Relaxed structures from a DFT study of Ta on Ga's site in Ga2O3 (C2/m); octahedral Ga site

They can include metastable forms, forms that only their symmetry keeps from distorting, and reference structures, such as a clean host or a free molecule. Many lattices were held, and may come from another functional.

A supercell with the defect (35 Ga, 54 O and 1 Ta atoms, charge +2), relaxed in r2SCAN:
90
Lattice="0 9.1397 0 7.5287 4.5699 -5.651 -10.8849 0 -5.6579" pbc="T T T"
O -3.667 6.112 -9.936
O -3.639 9.14 -9.933
O -3.666 12.168 -9.936
Ga -2.749 4.571 -9.611
Ga -2.648 7.619 -9.643
Ga -2.648 10.662 -9.644
O -5.918 4.571 -9.114
O 0.261 6.077 -9.054
O -5.939 7.624 -9.108
O 0.211 9.141 -9.093
O -5.939 10.658 -9.108
O 0.259 12.204 -9.053
O -2.166 4.571 -7.868
O -2.161 7.606 -7.869
O -2.161 10.674 -7.87
Ga -5.409 7.619 -7.364
Ga -5.409 10.663 -7.363
Ga -5.44 4.571 -7.349
Ga 0.682 9.14 -7.307
Ga 0.712 6.109 -7.203
Ga 0.713 12.172 -7.202
O 1.696 4.571 -7.073
O -4.453 3.051 -7.026
O -4.453 6.092 -7.026
O 1.692 7.628 -7.042
O -4.437 9.14 -7.014
O 1.693 10.653 -7.042
Ga -8.717 1.552 -6.757
Ga -8.716 7.585 -6.76
Ga -2.538 3.05 -6.699
Ga -8.682 4.569 -6.732
Ga 3.614 4.57 -6.689
Ga -2.539 6.091 -6.698
Ga 3.604 7.626 -6.693
Ga -2.513 9.14 -6.719
Ga 3.605 10.653 -6.693
O -6.762 1.475 -6.013
O -0.66 3.051 -5.983
O -6.781 4.57 -6.025
O 5.489 4.57 -6.004
O -0.659 6.088 -5.982
O 5.484 7.622 -6.004
O -6.763 7.666 -6.012
O -0.645 9.14 -6.001
O 5.485 10.658 -6.003
O -8.806 3.012 -5.293
O -2.722 4.57 -5.297
O -8.806 6.129 -5.294
O 3.42 6.091 -5.307
O -2.698 7.617 -5.31
O 3.426 9.14 -5.298
O -2.698 10.663 -5.31
O 3.42 12.189 -5.307
O -8.853 9.141 -5.237
Ga -6.939 3.115 -4.635
Ga -0.84 4.57 -4.568
Ga -6.939 6.027 -4.636
Ga 5.306 6.1 -4.615
Ga -0.81 7.621 -4.588
Ta -6.945 9.14 -4.556
Ga 5.325 9.141 -4.615
Ga -0.81 10.659 -4.588
Ga 5.306 12.181 -4.615
O -5.058 3.03 -4.276
O 1.087 4.569 -4.285
O -5.057 6.11 -4.276
O 1.1 7.615 -4.262
O -5.007 9.14 -4.274
O 1.099 10.663 -4.262
Ga -3.967 1.565 -3.974
Ga 2.093 3.051 -3.992
Ga -4.056 4.57 -3.987
Ga 2.093 6.087 -3.993
Ga -3.966 7.576 -3.974
Ga 2.101 9.139 -3.984
O -1.194 3.04 -3.433
O -1.195 6.101 -3.433
O -1.192 9.14 -3.441
O -3.575 1.523 -2.201
O 2.584 3.052 -2.213
O -3.582 4.569 -2.217
O 2.586 6.085 -2.214
O -3.575 7.616 -2.201
O 2.544 9.139 -2.179
Ga -0.714 3.052 -1.66
Ga -0.714 6.088 -1.66
Ga -0.715 9.14 -1.667
O 0.283 1.526 -1.367
O 0.303 4.571 -1.371
O 0.283 7.615 -1.367

A supercell with the defect (63 Ga, 96 O and 1 Ta atoms, charge +2), relaxed in r2SCAN:
160
Lattice="0 -12.1863 0 10.8849 0 5.6579 -2.7817 -6.0931 11.3065" pbc="T T T"
O -0.306 -10.645 1.363
O -0.28 -7.618 1.369
O -0.28 -4.567 1.369
O -0.306 -1.54 1.363
Ga 0.606 -12.186 1.703
Ga 0.706 -9.137 1.671
Ga 0.707 -6.093 1.669
Ga 0.706 -3.048 1.671
O 3.565 -7.61 2.217
O 3.565 -4.577 2.217
O 3.627 -10.678 2.254
O 3.627 -1.508 2.254
O 1.199 -12.186 3.439
O 1.2 -9.152 3.441
O 1.186 -6.092 3.444
O 1.2 -3.033 3.441
Ga 4.041 -7.605 3.998
Ga 4.041 -4.582 3.998
Ga 4.071 -10.643 4.104
Ga 4.071 -1.543 4.105
O 5.052 -12.186 4.235
O 5.051 -9.123 4.266
O 5.047 -6.093 4.276
O 5.051 -3.063 4.266
Ga 0.806 -13.708 4.61
Ga 6.967 -12.186 4.632
Ga 0.806 -10.663 4.61
Ga 6.964 -9.125 4.622
Ga 0.821 -7.618 4.599
Ga 6.963 -6.093 4.609
Ga 0.821 -4.566 4.599
Ga 6.964 -3.061 4.622
O 2.696 -13.705 5.319
O 8.842 -12.186 5.305
O 2.697 -10.667 5.319
O 8.841 -9.137 5.303
O 2.708 -7.619 5.301
O 8.851 -6.093 5.302
O 2.708 -4.566 5.301
O 8.841 -3.049 5.303
O 0.646 -12.186 6.006
O 6.772 -10.663 6.01
O 0.652 -9.143 6.004
O 6.788 -7.613 6.01
O 0.654 -6.093 6.01
O 6.788 -4.573 6.01
O 0.652 -3.042 6.004
O 6.772 -1.523 6.01
Ga 2.521 -12.186 6.73
Ga 8.661 -10.654 6.709
Ga 2.53 -9.135 6.711
Ga 8.685 -7.613 6.709
Ga 2.541 -6.093 6.686
Ga 8.684 -4.574 6.709
Ga 2.531 -3.051 6.711
Ga 8.661 -1.532 6.709
O -1.69 -13.713 7.033
O 4.446 -12.186 7.012
O -1.69 -10.661 7.033
O 4.445 -9.14 7.03
O 4.445 -6.093 7.044
O 4.445 -3.046 7.031
O -1.672 -7.614 7.055
O -1.672 -4.573 7.054
Ga -0.685 -15.227 7.308
Ga 5.443 -13.708 7.334
Ga -0.699 -12.187 7.308
Ga 5.443 -10.664 7.334
Ga -0.685 -9.146 7.308
Ga 5.451 -7.617 7.315
Ga -0.67 -6.094 7.325
Ga 5.451 -4.569 7.315
O 2.174 -13.715 7.871
O 8.329 -12.186 7.862
O 2.174 -10.658 7.871
O 8.316 -9.134 7.865
O 2.164 -7.609 7.862
O 8.335 -6.093 7.867
O 2.164 -4.577 7.862
O 8.316 -3.052 7.865
O -0.203 -15.225 9.094
O 5.919 -13.705 9.105
O -0.207 -12.187 9.084
O 5.919 -10.667 9.105
O -0.203 -9.149 9.094
O 5.911 -7.62 9.096
O -0.239 -6.094 9.135
O 5.911 -4.566 9.096
Ga 2.668 -13.707 9.636
Ga 8.776 -12.186 9.647
Ga 2.668 -10.665 9.636
Ga 8.795 -9.14 9.64
Ga 2.698 -7.616 9.607
Ga 8.814 -6.093 9.641
Ga 2.698 -4.569 9.607
Ga 8.795 -3.045 9.64
O 9.79 -13.703 9.92
O 3.654 -12.186 9.933
O 9.791 -10.668 9.921
O 9.8 -7.622 9.934
O 9.8 -4.563 9.934
O 3.651 -15.231 9.951
O 3.651 -9.141 9.951
O 3.659 -6.093 9.966
Ga -0.618 -16.721 10.211
Ga -0.577 -13.694 10.235
Ga -0.578 -10.679 10.236
Ga -0.618 -7.654 10.21
Ga 5.591 -6.093 10.244
Ga 5.579 -15.228 10.258
Ga 5.566 -12.186 10.271
Ga 5.579 -9.144 10.258
O 1.319 -13.709 10.945
O 1.318 -10.663 10.945
O 7.471 -6.093 10.95
O 1.343 -16.807 10.952
O 7.462 -15.235 10.956
O 7.449 -12.186 10.961
O 7.462 -9.138 10.956
O 1.342 -7.565 10.952
O -0.703 -15.28 11.676
O 5.39 -13.715 11.669
O -0.734 -12.186 11.655
O 5.39 -10.658 11.669
O -0.703 -9.093 11.676
O 5.41 -7.614 11.655
O -0.748 -6.093 11.733
O 5.411 -4.573 11.655
Ga 1.168 -15.142 12.328
Ga 1.167 -9.231 12.329
Ga 7.311 -7.616 12.349
Ga 7.311 -4.572 12.349
Ga 7.282 -13.711 12.363
Ga 1.142 -12.187 12.359
Ga 7.282 -10.663 12.363
Ta 1.162 -6.093 12.406
O 3.052 -15.248 12.695
O 3.049 -12.186 12.682
O 3.052 -9.125 12.695
O 3.102 -6.093 12.696
Ga 4.144 -16.713 12.991
Ga 4.058 -13.703 12.978
Ga 4.057 -10.67 12.977
Ga 4.144 -7.66 12.992
O 6.918 -15.243 13.515
O 6.932 -12.187 13.524
O 6.918 -9.132 13.515
O 6.921 -6.094 13.509
O 4.526 -16.757 14.768
O 4.529 -13.71 14.751
O 4.528 -10.662 14.75
O 4.526 -7.615 14.768
Ga 7.384 -15.227 15.292
Ga 7.406 -12.187 15.299
Ga 7.384 -9.147 15.292
Ga 7.381 -6.094 15.287
O 8.38 -16.756 15.593
O 8.405 -13.717 15.588
O 8.405 -10.657 15.588
O 8.38 -7.618 15.593

A supercell with the defect (35 Ga, 54 O and 1 Ta atoms, charge +2), relaxed in HSE06:
90
Lattice="0 9.1259 0 7.529 4.563 -5.6313 -10.8985 0 -5.6559" pbc="T T T"
O -3.671 6.101 -9.922
O -3.642 9.126 -9.921
O -3.671 12.15 -9.922
Ga -2.764 4.563 -9.592
Ga -2.663 7.605 -9.628
Ga -2.663 10.646 -9.629
O -5.905 4.563 -9.094
O -5.925 7.612 -9.09
O 0.222 9.126 -9.067
O -5.925 10.64 -9.09
O 0.267 6.058 -9.033
O 0.267 12.194 -9.032
O -2.196 4.563 -7.853
O -2.189 7.594 -7.857
O -2.189 10.658 -7.857
Ga -5.405 7.607 -7.35
Ga -5.439 4.563 -7.333
Ga 0.687 9.126 -7.285
Ga -5.405 10.645 -7.35
Ga 0.715 6.097 -7.184
Ga 0.716 12.156 -7.184
O -4.463 3.045 -7.01
O 1.691 4.563 -7.042
O -4.463 6.082 -7.01
O 1.686 7.614 -7.019
O -4.444 9.126 -7
O 1.686 10.638 -7.019
Ga -8.731 1.553 -6.76
Ga -8.731 7.573 -6.76
Ga -2.544 3.044 -6.687
Ga -8.694 4.563 -6.732
Ga 3.614 4.563 -6.675
Ga -2.544 6.082 -6.687
Ga 3.603 7.615 -6.679
Ga -2.518 9.126 -6.708
Ga 3.603 10.637 -6.679
O -6.77 1.466 -6.015
O -0.664 3.045 -5.98
O -6.791 4.563 -6.026
O 5.489 4.563 -5.996
O -0.664 6.08 -5.98
O 5.484 7.611 -5.996
O -6.77 7.66 -6.014
O -0.651 9.126 -5.998
O 5.484 10.641 -5.995
O -8.811 3.004 -5.283
O -2.724 4.563 -5.276
O -8.811 6.121 -5.283
O 3.425 6.082 -5.284
O -2.702 7.603 -5.289
O 3.429 9.126 -5.275
O -2.702 10.647 -5.288
O 3.425 12.17 -5.284
O -8.859 9.126 -5.222
Ga -6.948 3.111 -4.629
Ga -0.84 4.563 -4.556
Ga -6.948 6.015 -4.629
Ga 5.311 6.09 -4.597
Ga -0.811 7.609 -4.574
Ta -6.957 9.125 -4.565
Ga 5.33 9.126 -4.599
Ga -0.811 10.643 -4.574
Ga 5.311 12.162 -4.597
O -5.065 3.026 -4.276
O 1.091 4.563 -4.277
O -5.065 6.099 -4.276
O 1.102 7.604 -4.256
O -5.02 9.126 -4.275
O 1.102 10.647 -4.256
Ga -3.985 1.561 -3.974
Ga 2.087 3.047 -3.989
Ga -4.07 4.563 -3.987
Ga 2.087 6.078 -3.989
Ga -3.985 7.565 -3.975
Ga 2.093 9.126 -3.979
O -1.173 3.037 -3.422
O -1.173 6.09 -3.422
O -1.17 9.126 -3.429
O -3.598 1.521 -2.207
O 2.569 3.049 -2.213
O -3.606 4.563 -2.22
O 2.569 6.077 -2.212
O -3.598 7.605 -2.207
O 2.526 9.126 -2.176
Ga -0.705 3.048 -1.653
Ga -0.705 6.079 -1.653
Ga -0.706 9.127 -1.66
O 0.284 1.524 -1.36
O 0.305 4.564 -1.363
O 0.284 7.603 -1.36

A supercell with the defect (35 Ga, 54 O and 1 Ta atoms, charge +2), relaxed in PBEsol:
90
Lattice="0 9.148 0 7.5225 4.574 -5.6366 -10.8866 0 -5.6577" pbc="T T T"
O -3.669 6.117 -9.923
O -3.64 9.148 -9.921
O -3.669 12.178 -9.924
Ga -2.757 4.574 -9.598
Ga -2.655 7.624 -9.63
Ga -2.655 10.671 -9.63
O -5.927 4.575 -9.104
O -5.948 7.632 -9.098
O 0.197 9.149 -9.079
O -5.948 10.667 -9.098
O 0.251 6.081 -9.037
O 0.25 12.216 -9.036
O -2.163 4.574 -7.859
O -2.156 7.611 -7.86
O -2.156 10.684 -7.86
Ga -5.406 7.626 -7.358
Ga -5.405 10.671 -7.357
Ga -5.436 4.575 -7.343
Ga 0.681 9.149 -7.297
Ga 0.713 6.114 -7.188
Ga 0.714 12.183 -7.187
O 1.695 4.575 -7.065
O -4.456 3.053 -7.019
O -4.456 6.097 -7.018
O 1.689 7.635 -7.033
O -4.437 9.148 -7.008
O 1.69 10.662 -7.033
Ga -8.715 1.553 -6.76
Ga -8.716 7.594 -6.76
Ga -2.54 3.052 -6.695
Ga -8.681 4.573 -6.734
Ga 3.612 4.573 -6.68
Ga -2.54 6.096 -6.694
Ga 3.602 7.633 -6.685
Ga -2.513 9.148 -6.715
Ga 3.603 10.662 -6.686
O -6.76 1.468 -6.011
O -0.662 3.053 -5.972
O -6.78 4.574 -6.022
O 5.487 4.574 -5.991
O -0.661 6.093 -5.972
O 5.483 7.629 -5.991
O -6.76 7.679 -6.01
O -0.646 9.148 -5.992
O 5.483 10.667 -5.99
O -8.804 3.012 -5.294
O -2.724 4.574 -5.291
O -8.804 6.137 -5.294
O 3.417 6.098 -5.298
O -2.7 7.623 -5.305
O 3.424 9.148 -5.289
O -2.7 10.673 -5.305
O 3.417 12.199 -5.298
O -8.855 9.149 -5.238
Ga -6.94 3.116 -4.63
Ga -0.842 4.575 -4.557
Ga -6.939 6.033 -4.63
Ga 5.303 6.106 -4.601
Ga -0.812 7.628 -4.577
Ta -6.949 9.147 -4.554
Ga 5.323 9.149 -4.601
Ga -0.812 10.669 -4.577
Ga 5.303 12.192 -4.6
O -5.059 3.032 -4.273
O 1.087 4.573 -4.278
O -5.059 6.115 -4.273
O 1.099 7.622 -4.254
O -5.009 9.147 -4.272
O 1.098 10.673 -4.255
Ga -3.972 1.564 -3.972
Ga 2.089 3.054 -3.985
Ga -4.061 4.574 -3.985
Ga 2.089 6.093 -3.985
Ga -3.971 7.583 -3.972
Ga 2.096 9.147 -3.978
O -1.202 3.044 -3.426
O -1.202 6.106 -3.426
O -1.199 9.149 -3.435
O -3.568 1.523 -2.202
O 2.593 3.055 -2.21
O -3.573 4.573 -2.219
O 2.593 6.091 -2.21
O -3.567 7.623 -2.203
O 2.551 9.147 -2.176
Ga -0.707 3.055 -1.658
Ga -0.707 6.094 -1.658
Ga -0.709 9.149 -1.666
O 0.285 1.528 -1.366
O 0.306 4.575 -1.369
O 0.285 7.622 -1.366
